Relaxed structures: ZrAgIn2

In ZrAgIn2, every Ag atom was replaced by Cu, Cd or Au. Each began in the structure of ZrAgIn2, and the atoms and the lattice relaxed within its symmetry.

ZrAgIn2 (P4/mmm), relaxed in LDA (VASP):
{"group": "P4/mmm", "cell": {"a": 4.341, "c": 4.16}, "sites": [["Ag", "1c", 0.5, 0.5, 0], ["In", "2e", 0, 0.5, 0.5], ["Zr", "1a", 0, 0, 0]]}

ZrAgIn2 (P4/mmm), relaxed in rev-vdW-DF2 (CP2K):
{"group": "P4/mmm", "cell": {"a": 4.451, "c": 4.244}, "sites": [["Ag", "1c", 0.5, 0.5, 0], ["In", "2e", 0, 0.5, 0.5], ["Zr", "1a", 0, 0, 0]]}

ZrCuIn2 (P4/mmm), relaxed in PBEsol (our DFT code):
{"group": "P4/mmm", "cell": {"a": 4.257, "c": 4.168}, "sites": [["Cu", "1c", 0.5, 0.5, 0], ["In", "2e", 0, 0.5, 0.5], ["Zr", "1a", 0, 0, 0]]}

ZrCuIn2 (P4/mmm), relaxed in TM (VASP):
{"group": "P4/mmm", "cell": {"a": 4.256, "c": 4.181}, "sites": [["Cu", "1c", 0.5, 0.5, 0], ["In", "2e", 0, 0.5, 0.5], ["Zr", "1a", 0, 0, 0]]}

ZrCuIn2 (P4/mmm), relaxed in HSE06 (our DFT code):
{"group": "P4/mmm", "cell": {"a": 4.314, "c": 4.199}, "sites": [["Cu", "1c", 0.5, 0.5, 0], ["In", "2e", 0, 0.5, 0.5], ["Zr", "1a", 0, 0, 0]]}

ZrCdIn2 (P4/mmm), relaxed in PBEsol (our DFT code):
{"group": "P4/mmm", "cell": {"a": 4.411, "c": 4.308}, "sites": [["Cd", "1c", 0.5, 0.5, 0], ["In", "2e", 0, 0.5, 0.5], ["Zr", "1a", 0, 0, 0]]}

ZrCdIn2 (P4/mmm), relaxed in TM (VASP):
{"group": "P4/mmm", "cell": {"a": 4.415, "c": 4.32}, "sites": [["Cd", "1c", 0.5, 0.5, 0], ["In", "2e", 0, 0.5, 0.5], ["Zr", "1a", 0, 0, 0]]}

ZrCdIn2 (P4/mmm), relaxed in HSE06 (our DFT code):
{"group": "P4/mmm", "cell": {"a": 4.457, "c": 4.34}, "sites": [["Cd", "1c", 0.5, 0.5, 0], ["In", "2e", 0, 0.5, 0.5], ["Zr", "1a", 0, 0, 0]]}

ZrAuIn2 (P4/mmm), relaxed in LDA (VASP):
{"group": "P4/mmm", "cell": {"a": 4.332, "c": 4.172}, "sites": [["Au", "1c", 0.5, 0.5, 0], ["In", "2e", 0, 0.5, 0.5], ["Zr", "1a", 0, 0, 0]]}

ZrAuIn2 (P4/mmm), relaxed in TM (VASP):
{"group": "P4/mmm", "cell": {"a": 4.374, "c": 4.212}, "sites": [["Au", "1c", 0.5, 0.5, 0], ["In", "2e", 0, 0.5, 0.5], ["Zr", "1a", 0, 0, 0]]}

ZrAuIn2 (P4/mmm), relaxed in HSE06 (our DFT code):
{"group": "P4/mmm", "cell": {"a": 4.404, "c": 4.241}, "sites": [["Au", "1c", 0.5, 0.5, 0], ["In", "2e", 0, 0.5, 0.5], ["Zr", "1a", 0, 0, 0]]}

ZrAuIn2 (P4/mmm), relaxed in rev-vdW-DF2 (CP2K):
{"group": "P4/mmm", "cell": {"a": 4.414, "c": 4.269}, "sites": [["Au", "1c", 0.5, 0.5, 0], ["In", "2e", 0, 0.5, 0.5], ["Zr", "1a", 0, 0, 0]]}

ZrCuIn2 (P4/mmm), held on the lattice of ZrAgIn2, relaxed in r2SCAN (our DFT code):
{"group": "P4/mmm", "cell": {"a": 4.429, "c": 4.234}, "sites": [["Cu", "1c", 0.5, 0.5, 0], ["In", "2e", 0, 0.5, 0.5], ["Zr", "1a", 0, 0, 0]]}

ZrCuIn2 (P4/mmm), held on the lattice of ZrAgIn2, relaxed in PBEsol (our DFT code):
{"group": "P4/mmm", "cell": {"a": 4.384, "c": 4.197}, "sites": [["Cu", "1c", 0.5, 0.5, 0], ["In", "2e", 0, 0.5, 0.5], ["Zr", "1a", 0, 0, 0]]}

ZrCuIn2 (P4/mmm), held on the lattice of ZrAgIn2, relaxed in TM (VASP):
{"group": "P4/mmm", "cell": {"a": 4.39, "c": 4.21}, "sites": [["Cu", "1c", 0.5, 0.5, 0], ["In", "2e", 0, 0.5, 0.5], ["Zr", "1a", 0, 0, 0]]}

ZrCuIn2 (P4/mmm), held on the lattice of ZrAgIn2, relaxed in HSE06 (our DFT code):
{"group": "P4/mmm", "cell": {"a": 4.427, "c": 4.247}, "sites": [["Cu", "1c", 0.5, 0.5, 0], ["In", "2e", 0, 0.5, 0.5], ["Zr", "1a", 0, 0, 0]]}
